Si5Ge3SnC (Cm)

This crystal was built from Si5Ge3Sn2 (Cm; itself made from Si by substitution) by replacing 50% of the Sn by C in an ordered pattern.

How was it computed?
VASP relaxed the cell in r2SCAN, with PBE PAW potentials (C, Si, Ge_d, Sn_d), a 520 eV cutoff, Gaussian smearing of 0.1 eV. A copy was also relaxed with the machine-learned potential PET-OMAD-S.

Computing times, on virtual CPUs of a shared Intel Xeon server
Method | k-points | One run
r2SCAN (VASP) | 9×9×9 | not given
r2SCAN (GPAW) | 9×9×9 | 22 min on 8 CPUs
TM (VASP) | 9×9×9 | not given
PET-OMAD-S | n/a | under 1 s on 1 CPU
One run is the wall time to compute the 10-atom cell from scratch, at fixed geometry with those k-points, plus any analysis of its bands, orbitals and charges, which differs between methods.

The formation energy's elemental references include diamond-cubic C. The density of states is a broadened average over interpolated bands, and can be 20% or more from the value at the Fermi level itself.

Where are the atoms?
The crystal is monoclinic (Cm). Its primitive cell in JSON:
{"lattice_angstrom": [[0.0, -3.8389, 0.0], [-6.3115, 1.9194, -0.0206], [-1.7479, 1.9194, -8.2004]], "species": ["Si", "Si", "Si", "Si", "Si", "Ge", "Ge", "Ge", "C", "Sn"], "fractional": [[0.8051, 0.1548, 0.4553], [0.3934, 0.9615, 0.8252], [0.18, 0.3385, 0.0215], [0.5922, 0.3245, 0.86], [0.0192, 0.7491, 0.2892], [0.208, 0.1217, 0.2942], [0.0213, 0.497, 0.5455], [0.7729, 0.8561, 0.6898], [0.6032, 0.5424, 0.664], [0.4048, 0.7043, 0.1052]]}

What is known of its stability?
At 0 K, PET-OMAD-S finds no imaginary vibration in a supercell of 40 atoms. In r2SCAN it is unstable against its elements.

What does the calculation predict?
Property | r2SCAN | PET-OMAD-S
Formation energy (eV/atom) | 0.248 | 0.222
Volume per atom (Å³) | 19.85 | 19.63
Bulk modulus (GPa) | n/a | 85
Density of states within 0.4 eV of E_F (states/eV per atom) | 0.06 | n/a

It has no band gap in r2SCAN.